Monoclinic ScTi5N6 from first principles

The starting structure is a calculated one from the Alexandria database (agm006120134).

How was it computed?
The geometry is from r2SCAN (VASP, 520 eV cutoff) under symmetry constraints. Values from PBEsol (VASP) and the machine-learned potential PET-MAD-S 1.6 follow a separate relaxation.

Computing times, on virtual CPUs of a shared Intel Xeon server
Method | k-points | One run
r2SCAN (VASP) | 8×8×7 | 3.7 min on 8 CPUs
PBEsol (VASP) | 8×8×7 | 2.5 min on 6 CPUs
mTASK (VASP) | 8×8×7 | 14 min on 12 CPUs
PET-MAD-S 1.6 | n/a | under 1 s on 1 CPU
One run is the wall time to compute the 12-atom cell from scratch, at fixed geometry with those k-points, plus any analysis of its bands, orbitals and charges, which differs between methods.

The density of states is a broadened average over interpolated bands, and can be 20% or more from the value at the Fermi level itself. The k-mesh alone can make changes of about 3% in the density of states, so its trend here is hardly resolved.

What does the calculation predict?
Property | Method and value
Formation energy (eV/atom) | r2SCAN gives −2.009, PBEsol gives −1.974, PET-MAD-S 1.6 gives −2.032
Volume per atom (Å³) | r2SCAN gives 9.80, PBEsol gives 9.56, PET-MAD-S 1.6 gives 9.82
Bulk modulus (GPa) | PET-MAD-S 1.6 gives 240
Density of states within 0.4 eV of E_F (states/eV per atom) | r2SCAN gives 0.38, PBEsol gives 0.38

It has no band gap in r2SCAN, and the states at the Fermi level are mainly Ti d.

What is known of its stability?
At 0 K, PET-MAD-S 1.6 finds no imaginary vibration at the zone centre.

Where are the atoms?
The crystal is monoclinic, C2/m (No. 12), with a = 5.242 Å, b = 9.076 Å, c = 5.242 Å, β = 109.5°. Its sites are N 4i (0.745, 0, 0.252), 8j (0.254, 0.169, 0.256); Sc 2a (0, 0, 0); Ti 2d (0, 1/2, 1/2), 4g (0, 0.334, 0), 4h (0, 0.166, 1/2).